CdZn3Te2Se2 (Amm2)

CdZn3Te2Se2 was derived from CdZn3S2Se2 (Amm2; itself made from CdZn3Se4 by substitution) by replacing S by Te.

Method
Structure relaxed by HSE06 in our DFT code. Also run on that structure: the hybrid DD-r2SCANH+SOC (our DFT code). Relaxed separately: r2SCAN (our DFT code).

Computing times, on virtual CPUs of a shared AMD EPYC server
Method | k-points | One run
HSE06 (our DFT code) | 6×4×4 | 1.8 min on 4 CPUs
r2SCAN (our DFT code) | 6×4×4 | 80 s on 1 CPU
r2SCAN+D3(BJ) (GPAW) | 6×4×4 | not given
DD-r2SCANH+SOC (our DFT code) | 4×2×2 | 4.6 min on 4 CPUs
One run is the wall time to compute the 8-atom cell from scratch, at fixed geometry with those k-points, plus any analysis of its bands, orbitals and charges, which differs between methods. One run of DD-r2SCANH+SOC (our DFT code) leaves out the run for its permittivity.

DD-r2SCANH is a dielectric-dependent global hybrid on r2SCAN, whose share of exact exchange is 1/ε∞. By the cell's electronic permittivity in r2SCAN, 1/ε∞ is 13.8%.

Structure
The crystal is orthorhombic (Amm2). Its primitive cell in extended XYZ format, in Å:
8
Lattice="4.2535 0 0 0 4.2846 6.0292 0 -4.2846 6.0292" pbc="T T T"
Te 2.127 0 4.407
Te 2.127 0 10.53
Zn 0 0 0.091
Zn 2.127 2.144 8.939
Zn 2.127 -2.144 8.939
Se 0 -2.242 7.59
Se 0 2.242 7.59
Cd 0 0 6.176

Zn has 2 Se at 2.52 and 2 Te at 2.61 to 2.67 Å; Cd has 2 Se at 2.65 and 2 Te at 2.77 Å.

Stability
At 0 K, HSE06 finds no imaginary vibration at the zone centre.

Properties
Band gap (eV): HSE06 gives 1.53, r2SCAN gives 1.11, DD-r2SCANH+SOC gives 1.69
Formation energy (eV/atom): HSE06 gives −0.695, r2SCAN gives −0.657
Volume per atom (Å³): HSE06 gives 27.47, r2SCAN gives 27.10
Harmonic-mean electron mass (m_e): r2SCAN gives 0.112
Harmonic-mean hole mass (m_e): r2SCAN gives 0.26

In HSE06 the gap is direct. vdW-DF3-opt1 typically makes a semiconductor's gap 1.2 eV too narrow. VdW-DF3-opt1 in the program Quantum ESPRESSO disagrees on the band gap, giving 0.49 eV. Local-orbital LDA in the program CP2K disagrees on the band gap, giving 0.57 eV.